Relaxed structures: Sr2MgS3

In Sr2MgS3, every S atom was replaced by Se or Te. Each began in the structure of Sr2MgS3, and the atoms and the lattice relaxed within its symmetry.

Sr2MgS3 (P-3m1), relaxed in PBEsol (VASP):
{"group": "P-3m1", "cell": {"a": 4.044, "c": 9.894}, "sites": [["Mg", "1a", 0, 0, 0], ["S", "1b", 0, 0, 0.5], ["S", "2d", "1/3", "2/3", 0.8614], ["Sr", "2d", "1/3", "2/3", 0.3195]]}

Sr2MgS3 (P-3m1), relaxed in LDA (GPAW):
{"group": "P-3m1", "cell": {"a": 4.003, "c": 9.8}, "sites": [["Mg", "1a", 0, 0, 0], ["S", "1b", 0, 0, 0.5], ["S", "2d", "1/3", "2/3", 0.8616], ["Sr", "2d", "1/3", "2/3", 0.3193]]}

Sr2MgS3 (P-3m1), relaxed in MS2 (GPAW):
{"group": "P-3m1", "cell": {"a": 4.072, "c": 9.987}, "sites": [["Mg", "1a", 0, 0, 0], ["S", "1b", 0, 0, 0.5], ["S", "2d", "1/3", "2/3", 0.8619], ["Sr", "2d", "1/3", "2/3", 0.3193]]}

Sr2MgS3 (P-3m1), relaxed in WC (SIESTA):
{"group": "P-3m1", "cell": {"a": 4.062, "c": 9.908}, "sites": [["Mg", "1a", 0, 0, 0], ["S", "1b", 0, 0, 0.5], ["S", "2d", "1/3", "2/3", 0.8607], ["Sr", "2d", "1/3", "2/3", 0.3196]]}

Sr2MgSe3 (P-3m1), relaxed in HSE06 (VASP):
{"group": "P-3m1", "cell": {"a": 4.243, "c": 10.407}, "sites": [["Mg", "1a", 0, 0, 0], ["Se", "1b", 0, 0, 0.5], ["Se", "2d", "1/3", "2/3", 0.8612], ["Sr", "2d", "1/3", "2/3", 0.3202]]}

Sr2MgSe3 (P-3m1), relaxed in PBEsol (VASP):
{"group": "P-3m1", "cell": {"a": 4.213, "c": 10.311}, "sites": [["Mg", "1a", 0, 0, 0], ["Se", "1b", 0, 0, 0.5], ["Se", "2d", "1/3", "2/3", 0.8606], ["Sr", "2d", "1/3", "2/3", 0.3205]]}

Sr2MgSe3 (P-3m1), relaxed in LDA (GPAW):
{"group": "P-3m1", "cell": {"a": 4.167, "c": 10.204}, "sites": [["Mg", "1a", 0, 0, 0], ["Se", "1b", 0, 0, 0.5], ["Se", "2d", "1/3", "2/3", 0.8606], ["Sr", "2d", "1/3", "2/3", 0.3204]]}

Sr2MgSe3 (P-3m1), relaxed in MS2 (GPAW):
{"group": "P-3m1", "cell": {"a": 4.242, "c": 10.402}, "sites": [["Mg", "1a", 0, 0, 0], ["Se", "1b", 0, 0, 0.5], ["Se", "2d", "1/3", "2/3", 0.8613], ["Sr", "2d", "1/3", "2/3", 0.3201]]}

Sr2MgTe3 (P-3m1), relaxed in HSE06 (VASP):
{"group": "P-3m1", "cell": {"a": 4.546, "c": 11.19}, "sites": [["Mg", "1a", 0, 0, 0], ["Sr", "2d", "1/3", "2/3", 0.3215], ["Te", "1b", 0, 0, 0.5], ["Te", "2d", "1/3", "2/3", 0.8602]]}

Sr2MgTe3 (P-3m1), relaxed in PBEsol (VASP):
{"group": "P-3m1", "cell": {"a": 4.503, "c": 11.099}, "sites": [["Mg", "1a", 0, 0, 0], ["Sr", "2d", "1/3", "2/3", 0.3219], ["Te", "1b", 0, 0, 0.5], ["Te", "2d", "1/3", "2/3", 0.8594]]}

Sr2MgTe3 (P-3m1), relaxed in LDA (GPAW):
{"group": "P-3m1", "cell": {"a": 4.45, "c": 10.975}, "sites": [["Mg", "1a", 0, 0, 0], ["Sr", "2d", "1/3", "2/3", 0.3219], ["Te", "1b", 0, 0, 0.5], ["Te", "2d", "1/3", "2/3", 0.8591]]}

Sr2MgTe3 (P-3m1), relaxed in MS2 (GPAW):
{"group": "P-3m1", "cell": {"a": 4.541, "c": 11.201}, "sites": [["Mg", "1a", 0, 0, 0], ["Sr", "2d", "1/3", "2/3", 0.3213], ["Te", "1b", 0, 0, 0.5], ["Te", "2d", "1/3", "2/3", 0.8608]]}

Sr2MgTe3 (P-3m1), relaxed in WC (SIESTA):
{"group": "P-3m1", "cell": {"a": 4.518, "c": 11.092}, "sites": [["Mg", "1a", 0, 0, 0], ["Sr", "2d", "1/3", "2/3", 0.3222], ["Te", "1b", 0, 0, 0.5], ["Te", "2d", "1/3", "2/3", 0.8581]]}

Sr2MgSe3 (P-3m1), held on the lattice of Sr2MgS3, relaxed in HSE06 (VASP):
{"group": "P-3m1", "cell": {"a": 4.071, "c": 9.984}, "sites": [["Mg", "1a", 0, 0, 0], ["Se", "1b", 0, 0, 0.5], ["Se", "2d", "1/3", "2/3", 0.8624], ["Sr", "2d", "1/3", "2/3", 0.3193]]}

Sr2MgSe3 (P-3m1), held on the lattice of Sr2MgS3, relaxed in PBEsol (VASP):
{"group": "P-3m1", "cell": {"a": 4.044, "c": 9.894}, "sites": [["Mg", "1a", 0, 0, 0], ["Se", "1b", 0, 0, 0.5], ["Se", "2d", "1/3", "2/3", 0.8619], ["Sr", "2d", "1/3", "2/3", 0.3195]]}

Sr2MgSe3 (P-3m1), held on the lattice of Sr2MgS3, relaxed in LDA (GPAW):
{"group": "P-3m1", "cell": {"a": 4.003, "c": 9.8}, "sites": [["Mg", "1a", 0, 0, 0], ["Se", "1b", 0, 0, 0.5], ["Se", "2d", "1/3", "2/3", 0.862], ["Sr", "2d", "1/3", "2/3", 0.3193]]}

Sr2MgSe3 (P-3m1), held on the lattice of Sr2MgS3, relaxed in MS2 (GPAW):
{"group": "P-3m1", "cell": {"a": 4.072, "c": 9.987}, "sites": [["Mg", "1a", 0, 0, 0], ["Se", "1b", 0, 0, 0.5], ["Se", "2d", "1/3", "2/3", 0.8626], ["Sr", "2d", "1/3", "2/3", 0.3191]]}
